Relaxed structures: La2TaN3O

Films of La2TaN3O with (100) faces were cut to different thicknesses. Each has the bulk's composition, and bare surfaces. Indices refer to the conventional cell of the ordered crystal (Immm). On the tetragonal axes of the simpler crystal in which N and O aren't told apart, (100) is of the type {100}. The in-plane lattice was held at the bulk's, and all atoms relaxed.

La2TaN3O (Immm), relaxed in HSE06:
{"group": "Immm", "cell": {"a": 3.974, "b": 4.051, "c": 12.803}, "sites": [["La", "4i", 0, 0, 0.3508], ["N", "2d", 0, 0.5, 0], ["N", "4i", 0, 0, 0.1648], ["O", "2b", 0, 0.5, 0.5], ["Ta", "2a", 0, 0, 0]]}

La2TaN3O (Immm), relaxed in r2SCAN+rVV10:
{"group": "Immm", "cell": {"a": 3.975, "b": 4.051, "c": 12.819}, "sites": [["La", "4i", 0, 0, 0.3509], ["N", "2d", 0, 0.5, 0], ["N", "4i", 0, 0, 0.165], ["O", "2b", 0, 0.5, 0.5], ["Ta", "2a", 0, 0, 0]]}

The (100) surface of La2TaN3O (Immm), 4.0 Å film, relaxed in HSE06:
14
Lattice="12.803 0 0 0 4.0515 0 0 0 14.9816" pbc="T T F"
O 0 0 5.848
La 2.103 2.026 6.47
La 10.7 2.026 6.47
N 6.401 0 7.064
N 4.328 2.026 7.25
Ta 6.401 2.026 7.252
N 8.475 2.026 7.25
Ta 0 0 7.73
N 2.074 0 7.732
N 10.729 0 7.732
N 0 2.026 7.918
La 4.299 0 8.511
La 8.504 0 8.511
O 6.401 2.026 9.133

The (100) surface of La2TaN3O (Immm), 4.0 Å film, relaxed in PBEsol:
14
Lattice="12.7407 0 0 0 4.0422 0 0 0 14.9816" pbc="T T F"
O 0 0 5.899
La 2.066 2.021 6.49
La 10.675 2.021 6.49
N 6.37 0 6.99
N 4.295 2.021 7.233
Ta 6.37 2.021 7.189
N 8.446 2.021 7.233
N 2.076 0 7.748
N 10.665 0 7.748
Ta 0 0 7.792
N 0 2.021 7.991
La 4.304 0 8.492
La 8.436 0 8.492
O 6.37 2.021 9.083

The (100) surface of La2TaN3O (Immm), 4.0 Å film, relaxed in r2SCAN:
14
Lattice="12.8434 0 0 0 4.062 0 0 0 14.9816" pbc="T T F"
O 0 0 5.858
La 2.104 2.031 6.465
La 10.739 2.031 6.465
N 6.422 0 7.044
N 4.341 2.031 7.245
Ta 6.422 2.031 7.235
N 8.502 2.031 7.245
Ta 0 0 7.746
N 2.081 0 7.736
N 10.763 0 7.736
N 0 2.031 7.938
La 4.318 0 8.516
La 8.526 0 8.516
O 6.422 2.031 9.123

The (100) surface of La2TaN3O (Immm), 4.0 Å film, relaxed in r2SCAN+rVV10:
14
Lattice="12.8195 0 0 0 4.0509 0 0 0 14.9816" pbc="T T F"
O 0 0 5.904
La 2.083 2.025 6.481
La 10.736 2.025 6.481
N 6.41 0 6.986
N 4.33 2.025 7.221
Ta 6.41 2.025 7.183
N 8.489 2.025 7.221
Ta 0 0 7.798
N 2.079 0 7.761
N 10.74 0 7.761
N 0 2.025 7.996
La 4.326 0 8.501
La 8.493 0 8.501
O 6.41 2.025 9.078

The (100) surface of La2TaN3O (Immm), 5.9 Å film, relaxed in HSE06:
21
Lattice="12.803 0 0 0 4.0515 0 0 0 16.9633" pbc="T T F"
N 6.401 0 6.314
O 0 0 6.441
Ta 6.401 2.026 6.535
La 2.035 2.026 6.713
La 10.768 2.026 6.713
N 4.267 2.026 6.809
N 8.536 2.026 6.809
Ta 0 0 8.482
N 2.107 0 8.482
La 4.576 0 8.482
La 8.227 0 8.482
N 10.696 0 8.482
N 0 2.026 8.482
O 6.401 2.026 8.482
La 2.035 2.026 10.25
N 4.267 2.026 10.154
N 8.536 2.026 10.154
La 10.768 2.026 10.25
Ta 6.401 2.026 10.428
O 0 0 10.523
N 6.401 0 10.649

The (100) surface of La2TaN3O (Immm), 5.9 Å film, relaxed in PBEsol:
21
Lattice="12.7407 0 0 0 4.0422 0 0 0 16.9633" pbc="T T F"
N 6.37 0 6.29
O 0 0 6.439
Ta 6.37 2.021 6.537
La 2.005 2.021 6.726
La 10.735 2.021 6.726
N 4.239 2.021 6.836
N 8.502 2.021 6.836
Ta 0 0 8.482
N 2.104 0 8.482
La 4.56 0 8.482
La 8.18 0 8.482
N 10.637 0 8.482
N 0 2.021 8.482
O 6.37 2.021 8.482
N 4.239 2.021 10.128
N 8.502 2.021 10.128
La 2.005 2.021 10.238
La 10.735 2.021 10.238
Ta 6.37 2.021 10.427
O 0 0 10.524
N 6.37 0 10.673

The (100) surface of La2TaN3O (Immm), 5.9 Å film, relaxed in r2SCAN:
21
Lattice="12.8434 0 0 0 4.062 0 0 0 16.9633" pbc="T T F"
N 6.422 0 6.3
O 0 0 6.435
Ta 6.422 2.031 6.53
La 2.035 2.031 6.702
La 10.808 2.031 6.702
N 4.279 2.031 6.808
N 8.565 2.031 6.808
Ta 0 0 8.482
N 2.111 0 8.482
La 4.587 0 8.482
La 8.256 0 8.482
N 10.732 0 8.482
N 0 2.031 8.482
O 6.422 2.031 8.482
N 4.279 2.031 10.155
N 8.565 2.031 10.155
La 2.035 2.031 10.261
La 10.808 2.031 10.261
Ta 6.422 2.031 10.433
O 0 0 10.528
N 6.422 0 10.664

The (100) surface of La2TaN3O (Immm), 5.9 Å film, relaxed in r2SCAN+rVV10:
21
Lattice="12.8195 0 0 0 4.0509 0 0 0 16.9633" pbc="T T F"
N 6.41 0 6.295
O 0 0 6.436
Ta 6.41 2.025 6.529
La 2.027 2.025 6.704
La 10.792 2.025 6.704
N 4.27 2.025 6.812
N 8.549 2.025 6.812
Ta 0 0 8.482
N 2.108 0 8.482
La 4.581 0 8.482
La 8.238 0 8.482
N 10.712 0 8.482
N 0 2.025 8.482
O 6.41 2.025 8.482
N 4.27 2.025 10.151
N 8.549 2.025 10.151
La 2.027 2.025 10.26
La 10.792 2.025 10.26
Ta 6.41 2.025 10.434
O 0 0 10.527
N 6.41 0 10.669

The (100) surface of La2TaN3O (Immm), 7.9 Å film, relaxed in HSE06:
28
Lattice="12.803 0 0 0 4.0515 0 0 0 18.9449" pbc="T T F"
O 0 0 6.259
N 6.401 0 6.455
La 2.045 2.026 6.698
Ta 6.401 2.026 6.669
La 10.758 2.026 6.698
N 4.345 2.026 7.002
N 8.458 2.026 7.002
N 2.112 0 8.135
N 10.691 0 8.135
Ta 0 0 8.221
La 4.551 0 8.423
La 8.252 0 8.423
N 0 2.026 8.368
O 6.401 2.026 8.636
O 0 0 10.309
La 1.851 2.026 10.522
La 10.952 2.026 10.522
N 6.401 0 10.577
Ta 6.401 2.026 10.724
N 4.29 2.026 10.81
N 8.513 2.026 10.81
N 2.056 0 11.943
N 10.747 0 11.943
La 4.356 0 12.247
La 8.447 0 12.247
Ta 0 0 12.276
N 0 2.026 12.49
O 6.401 2.026 12.686

The (100) surface of La2TaN3O (Immm), 7.9 Å film, relaxed in PBEsol:
28
Lattice="12.7407 0 0 0 4.0422 0 0 0 18.9449" pbc="T T F"
O 0 0 6.268
N 6.37 0 6.424
La 2.024 2.021 6.713
Ta 6.37 2.021 6.661
La 10.716 2.021 6.713
N 4.318 2.021 7.031
N 8.422 2.021 7.031
N 2.112 0 8.138
N 10.629 0 8.138
Ta 0 0 8.237
La 4.537 0 8.436
La 8.203 0 8.436
N 0 2.021 8.39
O 6.37 2.021 8.633
O 0 0 10.312
La 1.833 2.021 10.509
La 10.908 2.021 10.509
N 6.37 0 10.555
Ta 6.37 2.021 10.708
N 4.259 2.021 10.807
N 8.482 2.021 10.807
N 2.052 0 11.914
N 10.689 0 11.914
La 4.346 0 12.232
La 8.395 0 12.232
Ta 0 0 12.284
N 0 2.021 12.521
O 6.37 2.021 12.677

The (100) surface of La2TaN3O (Immm), 7.9 Å film, relaxed in r2SCAN:
28
Lattice="12.8434 0 0 0 4.062 0 0 0 18.9449" pbc="T T F"
O 0 0 6.252
N 6.422 0 6.438
La 2.051 2.031 6.683
Ta 6.422 2.031 6.662
La 10.792 2.031 6.683
N 4.357 2.031 6.998
N 8.487 2.031 6.998
N 2.118 0 8.138
N 10.725 0 8.138
Ta 0 0 8.218
La 4.565 0 8.43
La 8.279 0 8.43
N 0 2.031 8.365
O 6.422 2.031 8.633
O 0 0 10.312
La 1.857 2.031 10.515
La 10.986 2.031 10.515
N 6.422 0 10.579
Ta 6.422 2.031 10.727
N 4.304 2.031 10.807
N 8.54 2.031 10.807
N 2.065 0 11.947
N 10.778 0 11.947
Ta 0 0 12.283
La 4.37 0 12.262
La 8.473 0 12.262
N 0 2.031 12.507
O 6.422 2.031 12.693

The (100) surface of La2TaN3O (Immm), 7.9 Å film, relaxed in r2SCAN+rVV10:
28
Lattice="12.8195 0 0 0 4.0509 0 0 0 18.9449" pbc="T T F"
O 0 0 6.262
N 6.41 0 6.428
La 2.047 2.025 6.69
Ta 6.41 2.025 6.658
La 10.772 2.025 6.69
N 4.346 2.025 7.004
N 8.473 2.025 7.004
Ta 0 0 8.229
N 2.116 0 8.154
N 10.704 0 8.154
La 4.56 0 8.441
La 8.26 0 8.441
N 0 2.025 8.379
O 6.41 2.025 8.629
O 0 0 10.316
La 1.85 2.025 10.504
La 10.969 2.025 10.504
N 6.41 0 10.566
Ta 6.41 2.025 10.716
N 4.294 2.025 10.791
N 8.525 2.025 10.791
N 2.063 0 11.941
N 10.756 0 11.941
Ta 0 0 12.287
La 4.363 0 12.255
La 8.457 0 12.255
N 0 2.025 12.517
O 6.41 2.025 12.683

The (100) surface of La2TaN3O (Immm), 9.9 Å film, relaxed in HSE06:
35
Lattice="12.803 0 0 0 4.0515 0 0 0 20.9265" pbc="T T F"
N 6.401 0 6.293
O 0 0 6.382
Ta 6.401 2.026 6.531
La 2.052 2.026 6.754
La 10.751 2.026 6.754
N 4.309 2.026 6.893
N 8.494 2.026 6.893
N 2.099 0 8.332
N 10.704 0 8.332
Ta 0 0 8.35
La 4.556 0 8.445
La 8.247 0 8.445
N 0 2.026 8.504
O 6.401 2.026 8.479
O 0 0 10.463
N 6.401 0 10.463
La 1.89 2.026 10.463
N 4.258 2.026 10.463
Ta 6.401 2.026 10.463
N 8.545 2.026 10.463
La 10.913 2.026 10.463
N 0 2.026 12.423
O 6.401 2.026 12.448
La 4.556 0 12.481
La 8.247 0 12.481
Ta 0 0 12.576
N 2.099 0 12.594
N 10.704 0 12.594
N 4.309 2.026 14.034
N 8.494 2.026 14.034
La 2.052 2.026 14.173
La 10.751 2.026 14.173
Ta 6.401 2.026 14.396
O 0 0 14.544
N 6.401 0 14.634

The (100) surface of La2TaN3O (Immm), 9.9 Å film, relaxed in PBEsol:
35
Lattice="12.7407 0 0 0 4.0422 0 0 0 20.9265" pbc="T T F"
N 6.37 0 6.27
O 0 0 6.388
Ta 6.37 2.021 6.532
La 2.028 2.021 6.775
La 10.713 2.021 6.775
N 4.286 2.021 6.931
N 8.454 2.021 6.931
N 2.098 0 8.34
N 10.643 0 8.34
Ta 0 0 8.36
La 4.542 0 8.461
La 8.199 0 8.461
N 0 2.021 8.516
O 6.37 2.021 8.483
O 0 0 10.463
N 6.37 0 10.463
La 1.872 2.021 10.463
N 4.223 2.021 10.463
Ta 6.37 2.021 10.463
N 8.518 2.021 10.463
La 10.869 2.021 10.463
N 0 2.021 12.411
O 6.37 2.021 12.444
La 4.542 0 12.466
La 8.199 0 12.466
Ta 0 0 12.567
N 2.098 0 12.587
N 10.643 0 12.587
N 4.286 2.021 13.996
N 8.454 2.021 13.996
La 2.028 2.021 14.151
La 10.713 2.021 14.151
Ta 6.37 2.021 14.394
O 0 0 14.539
N 6.37 0 14.657

The (100) surface of La2TaN3O (Immm), 9.9 Å film, relaxed in r2SCAN:
35
Lattice="12.8434 0 0 0 4.062 0 0 0 20.9265" pbc="T T F"
N 6.422 0 6.273
O 0 0 6.372
Ta 6.422 2.031 6.519
La 2.053 2.031 6.735
La 10.79 2.031 6.735
N 4.321 2.031 6.883
N 8.522 2.031 6.883
Ta 0 0 8.346
N 2.105 0 8.329
N 10.739 0 8.329
La 4.568 0 8.441
La 8.275 0 8.441
N 0 2.031 8.496
O 6.422 2.031 8.472
O 0 0 10.463
N 6.422 0 10.463
La 1.895 2.031 10.463
N 4.27 2.031 10.463
Ta 6.422 2.031 10.463
N 8.574 2.031 10.463
La 10.948 2.031 10.463
N 0 2.031 12.431
La 4.568 0 12.486
La 8.275 0 12.486
O 6.422 2.031 12.454
Ta 0 0 12.58
N 2.105 0 12.597
N 10.739 0 12.597
N 4.321 2.031 14.043
N 8.522 2.031 14.043
La 2.053 2.031 14.191
La 10.79 2.031 14.191
Ta 6.422 2.031 14.407
O 0 0 14.555
N 6.422 0 14.653

The (100) surface of La2TaN3O (Immm), 9.9 Å film, relaxed in r2SCAN+rVV10:
35
Lattice="12.8195 0 0 0 4.0509 0 0 0 20.9265" pbc="T T F"
N 6.41 0 6.27
O 0 0 6.38
Ta 6.41 2.025 6.522
La 2.046 2.025 6.743
La 10.774 2.025 6.743
N 4.312 2.025 6.894
N 8.508 2.025 6.894
N 2.102 0 8.343
N 10.717 0 8.343
Ta 0 0 8.356
La 4.562 0 8.451
La 8.258 0 8.451
N 0 2.025 8.505
O 6.41 2.025 8.475
O 0 0 10.463
N 6.41 0 10.463
La 1.891 2.025 10.463
N 4.262 2.025 10.463
Ta 6.41 2.025 10.463
N 8.557 2.025 10.463
La 10.929 2.025 10.463
N 0 2.025 12.422
La 4.562 0 12.476
La 8.258 0 12.476
O 6.41 2.025 12.451
Ta 0 0 12.571
N 2.102 0 12.584
N 10.717 0 12.584
N 4.312 2.025 14.033
N 8.508 2.025 14.033
La 2.046 2.025 14.183
La 10.774 2.025 14.183
Ta 6.41 2.025 14.405
O 0 0 14.546
N 6.41 0 14.656
